Relaxed structures: MnPd6Bi

In MnPd6Bi, a fraction x of the Bi atoms was replaced by Sb. Every composition used one cell of 16 atoms with 2 of these sites, and the atoms and the lattice relaxed.

MnPd6Bi (P4/mmm), spin-polarized, relaxed in r2SCAN (VASP):
{"group": "P4/mmm", "cell": {"a": 4.016, "c": 7.985}, "sites": [["Bi", "1b", 0, 0, 0.5], ["Mn", "1a", 0, 0, 0], ["Pd", "1c", 0.5, 0.5, 0], ["Pd", "1d", 0.5, 0.5, 0.5], ["Pd", "4i", 0, 0.5, 0.2373]]}

MnPd6Bi (P4/mmm), spin-polarized, relaxed in PBEsol (VASP):
{"group": "P4/mmm", "cell": {"a": 3.973, "c": 7.889}, "sites": [["Bi", "1b", 0, 0, 0.5], ["Mn", "1a", 0, 0, 0], ["Pd", "1c", 0.5, 0.5, 0], ["Pd", "1d", 0.5, 0.5, 0.5], ["Pd", "4i", 0, 0.5, 0.236]]}

Mn2Pd12BiSb (I4/mmm), spin-polarized, relaxed in PBEsol (VASP):
{"group": "I4/mmm", "cell": {"a": 5.596, "c": 15.652}, "sites": [["Bi", "2b", 0, 0, 0.5], ["Mn", "4e", 0, 0, 0.2516], ["Pd", "4c", 0, 0.5, 0], ["Pd", "4d", 0, 0.5, 0.25], ["Pd", "16m", 0.2473, 0.2473, 0.1301], ["Sb", "2a", 0, 0, 0]]}

MnPd6Sb (P4/mmm), spin-polarized, relaxed in r2SCAN (VASP):
{"group": "P4/mmm", "cell": {"a": 3.981, "c": 7.864}, "sites": [["Mn", "1a", 0, 0, 0], ["Pd", "1c", 0.5, 0.5, 0], ["Pd", "1d", 0.5, 0.5, 0.5], ["Pd", "4i", 0, 0.5, 0.2452], ["Sb", "1b", 0, 0, 0.5]]}

MnPd6Sb (P4/mmm), spin-polarized, relaxed in PBEsol (VASP):
{"group": "P4/mmm", "cell": {"a": 3.938, "c": 7.778}, "sites": [["Mn", "1a", 0, 0, 0], ["Pd", "1c", 0.5, 0.5, 0], ["Pd", "1d", 0.5, 0.5, 0.5], ["Pd", "4i", 0, 0.5, 0.2433], ["Sb", "1b", 0, 0, 0.5]]}
